Relaxed structures: CoNiCu

Superlattices of CoNiCu and PtNiCu were built with (0001) interfaces. Each has n planes of Co and then n of Pt, and n was varied. Each stands free: its atoms and lattice relaxed, so the two kinds of layer share one in-plane lattice. The two pure crystals are given unstrained, in the same structure.

CoPtNi2Cu2 (P3m1), 2 + 2 superlattice, spin-polarized, relaxed in PBEsol (VASP):
{"group": "P3m1", "cell": {"a": 2.574, "c": 24.558}, "sites": [["Co", "1b", "1/3", "2/3", 0.5892], ["Co", "1b", "1/3", "2/3", 0.8309], ["Cu", "1a", 0, 0, 0.2481], ["Cu", "1a", 0, 0, 0.5069], ["Cu", "1a", 0, 0, 0.7485], ["Cu", "1a", 0, 0, 0.9896], ["Ni", "1c", "2/3", "1/3", 0.1678], ["Ni", "1c", "2/3", "1/3", 0.4263], ["Ni", "1c", "2/3", "1/3", 0.6665], ["Ni", "1c", "2/3", "1/3", 0.9081], ["Pt", "1b", "1/3", "2/3", 0.0797], ["Pt", "1b", "1/3", "2/3", 0.3382]]}
